Relaxed structures: Ta2PtPd4

Films of Ta2PtPd4 with (100) faces were cut to different thicknesses. Each has the bulk's composition, and bare surfaces. Indices refer to the conventional cell of the ordered crystal (C2/m). The in-plane lattice was held at the bulk's, and all atoms relaxed.

The (100) surface of Ta2PtPd4 (C2/m), 4.4 Å film, relaxed in r2SCAN:
7
Lattice="3.787 0 0 0 6.3885 0 0 0 16.7951" pbc="T T F"
Pd 0 5.28 6.596
Pd 1.894 3.306 7.2
Ta 0 1.296 7.888
Pt 1.894 5.882 8.398
Ta 0 4.081 8.907
Pd 1.894 2.07 9.595
Pd 0 0.096 10.2

The (100) surface of Ta2PtPd4 (C2/m), 4.4 Å film, relaxed in PBEsol:
7
Lattice="3.7952 0 0 0 6.3231 0 0 0 16.7951" pbc="T T F"
Pd 0 5.212 6.624
Pd 1.898 3.284 7.22
Ta 0 1.294 7.866
Pt 1.898 5.822 8.398
Ta 0 4.027 8.929
Pd 1.898 2.037 9.575
Pd 0 0.11 10.171

The (100) surface of Ta2PtPd4 (C2/m), 13.3 Å film, relaxed in r2SCAN:
21
Lattice="3.787 0 0 0 6.3885 0 0 0 25.6737" pbc="T T F"
Pd 0 5.179 6.586
Pd 1.894 3.266 7.231
Ta 0 1.301 7.791
Pt 1.894 5.972 8.252
Ta 0 4.05 9.019
Pd 1.894 2.07 9.641
Pd 0 0.177 10.27
Pd 1.894 4.673 10.892
Pd 0 2.766 11.616
Ta 1.894 0.797 12.168
Pt 0 5.376 12.837
Ta 1.894 3.567 13.506
Pd 0 1.598 14.057
Pd 1.894 6.079 14.781
Pd 0 4.187 15.404
Pd 1.894 2.294 16.033
Ta 0 0.314 16.655
Pt 1.894 4.78 17.422
Ta 0 3.063 17.883
Pd 1.894 1.098 18.443
Pd 0 5.573 19.088

The (100) surface of Ta2PtPd4 (C2/m), 13.3 Å film, relaxed in PBEsol:
21
Lattice="3.7952 0 0 0 6.3231 0 0 0 25.6737" pbc="T T F"
Pd 0 5.148 6.644
Pd 1.898 3.26 7.281
Ta 0 1.31 7.821
Pt 1.898 5.92 8.297
Ta 0 4.02 9.057
Pd 1.898 2.055 9.665
Pd 0 0.181 10.286
Pd 1.898 4.638 10.919
Pd 0 2.745 11.623
Ta 1.898 0.796 12.172
Pt 0 5.321 12.837
Ta 1.898 3.524 13.501
Pd 0 1.574 14.05
Pd 1.898 6.005 14.754
Pd 0 4.139 15.388
Pd 1.898 2.264 16.009
Ta 0 0.299 16.616
Pt 1.898 4.722 17.377
Ta 0 3.01 17.852
Pd 1.898 1.059 18.393
Pd 0 5.495 19.03
